Crystal record: ZrTiAs2 (P-3m1)

ZrTiAs2 was built from ZrTiN2 (P-3m1; itself made from ZrN by substitution) by replacing N by As.

How was it computed?
r2SCAN: meta-GGA DFT (our DFT code), gave the structure
HSE06: hybrid DFT (our DFT code), relaxed for itself
PBEsol: plane-wave DFT (our DFT code), relaxed for itself
PET-OMat-S: machine-learned potential, relaxed for itself

Computing times, on virtual CPUs of a shared AMD EPYC server
Method | k-points | One run
r2SCAN (our DFT code) | 11×11×3 | 47 s on 1 CPU
PBEsol (our DFT code) | 11×11×3 | 43 s on 1 CPU
r2SCAN+D3(BJ) (our DFT code) | 11×11×3 | 32 s on 1 CPU
r2SCAN-L (VASP) | 11×11×3 | not given
HSE06 (our DFT code) | 9×9×3 | 53 s on 6 CPUs
PET-OMat-S | n/a | under 1 s on 1 CPU
PBEsol+DMFT (w2dynamics) | 10×10×2 | not given
One run is the wall time to compute the 8-atom cell from scratch, at fixed geometry with those k-points, plus any analysis of its bands, orbitals and charges, which differs between methods. DMFT's k-points and times are for primitive cells, which can have fewer atoms, and one run covers its bands and all the iterations of its loop.

HSE06 tends to make a metal's bands too wide and its moments too large, so a GGA is often nearer to measurement. The density of states is a broadened average over interpolated bands, and can be 20% or more from the value at the Fermi level itself.

Where are the atoms?
The crystal is trigonal (P-3m1). Its primitive cell in extended XYZ format, in Å:
8
Lattice="3.678 0 0 -1.839 3.1853 0 0 0 12.9685" pbc="T T T"
As 0 0 9.904
As 0 0 0
As 0 0 3.064
As 0 0 6.484
Ti 0 2.124 11.423
Ti 1.839 1.062 1.545
Zr 0 2.124 4.787
Zr 1.839 1.062 8.181

What does the calculation predict?
Property | r2SCAN | HSE06 | PBEsol | PET-OMat-S
Formation energy (eV/atom) | −0.979 | −0.958 | −0.896 | −0.856
Volume per atom (Å³) | 18.99 | 18.68 | 18.44 | 19.14
Bulk modulus (GPa) | n/a | n/a | 123 | 109
Density of states at E_F (states/eV per atom) | 0.68 | 0.52 | 0.71 | n/a
Shear modulus (GPa) | n/a | n/a | 43 | 43
Debye temperature from elasticity (K) | n/a | n/a | 324 | 326
Highest phonon at Γ (cm⁻¹) | n/a | n/a | 256 | 255

It has no band gap in r2SCAN, and the states at the Fermi level are mainly Ti d and Zr d. It has none in HSE06 either. Dynamical mean-field theory (PBEsol+DMFT in w2dynamics; U = 4.6 eV and J = 0.57 eV on Ti d; a static U of 2 eV on As p) describes the paramagnet at 600 K. Such results depend on U and J, and some true Mott insulators stay metals. The paramagnet is a Fermi liquid. It has a mass enhancement of 1.2 and no large unscreened d moment.

What is known of its stability?
At 0 K, PBEsol finds an imaginary vibration in a supercell of 256 atoms, which may only come from too few k-points, though PBEsol in the program Quantum ESPRESSO finds no imaginary vibration at the zone centre.